Relaxed structures: La3YO6

A uniaxial stress strained La3YO6 along [1-100]. Positive strain is tensile. The atoms and the rest of the lattice relaxed, so that the only stress is the imposed one.

La3YO6 (P3m1), -1% uniaxial strain along [1-100], relaxed in PBE (Quantum ESPRESSO):
{"group": "Cm", "cell": {"a": 6.658, "b": 3.914, "c": 12.251, "beta": 90.64}, "sites": [["La", "2a", 0.3353, 0, 0.3722], ["La", "2a", 0.3372, 0, 0.8883], ["La", "2a", 0.4969, 0.5, 0.6275], ["O", "2a", 0.0002, 0, 0.8272], ["O", "2a", 0.167, 0.5, 0.4925], ["O", "2a", 0.1714, 0.5, 0.0064], ["O", "2a", 0.3325, 0, 0.1672], ["O", "2a", 0.3344, 0, 0.679], ["O", "2a", 0.4976, 0.5, 0.3111], ["Y", "2a", 0.4943, 0.5, 0.1287]]}

La3YO6 (P3m1), -2% uniaxial strain along [1-100], relaxed in PBE (Quantum ESPRESSO):
{"group": "Cm", "cell": {"a": 6.591, "b": 3.945, "c": 12.281, "beta": 91.25}, "sites": [["La", "2a", 0.3371, 0, 0.3722], ["La", "2a", 0.3412, 0, 0.8881], ["La", "2a", 0.494, 0.5, 0.6276], ["O", "2a", 0.0003, 0, 0.827], ["O", "2a", 0.1673, 0.5, 0.4925], ["O", "2a", 0.1755, 0.5, 0.0062], ["O", "2a", 0.3317, 0, 0.1674], ["O", "2a", 0.3358, 0, 0.6791], ["O", "2a", 0.4949, 0.5, 0.3112], ["Y", "2a", 0.4889, 0.5, 0.1289]]}

La3YO6 (P3m1), -3% uniaxial strain along [1-100], relaxed in PBE (Quantum ESPRESSO):
{"group": "Cm", "cell": {"a": 6.524, "b": 3.975, "c": 12.324, "beta": 91.81}, "sites": [["La", "2a", 0.3387, 0, 0.3722], ["La", "2a", 0.3451, 0, 0.8877], ["La", "2a", 0.4913, 0.5, 0.6277], ["O", "2a", 0.0002, 0, 0.8266], ["O", "2a", 0.1676, 0.5, 0.4926], ["O", "2a", 0.1788, 0.5, 0.0058], ["O", "2a", 0.331, 0, 0.1676], ["O", "2a", 0.3374, 0, 0.6792], ["O", "2a", 0.4923, 0.5, 0.3113], ["Y", "2a", 0.4843, 0.5, 0.1293]]}

La3YO6 (P3m1), -3% uniaxial strain along [1-100], other dimensions held, relaxed in PBE (Quantum ESPRESSO):
{"group": "Cm", "cell": {"a": 6.523, "b": 3.883, "c": 12.231, "beta": 90.0}, "sites": [["La", "2a", 0.3344, 0, 0.3725], ["La", "2a", 0.3381, 0, 0.8886], ["La", "2a", 0.4975, 0.5, 0.6265], ["O", "2a", 0.1664, 0.5, 0.4931], ["O", "2a", 0.1718, 0.5, 0.0071], ["O", "2a", 0.3329, 0, 0.1674], ["O", "2a", 0.3363, 0, 0.6799], ["O", "2a", 0.4954, 0.5, 0.3107], ["O", "2a", 0.4999, 0.5, 0.8266], ["Y", "2a", 0.4941, 0.5, 0.1276]]}
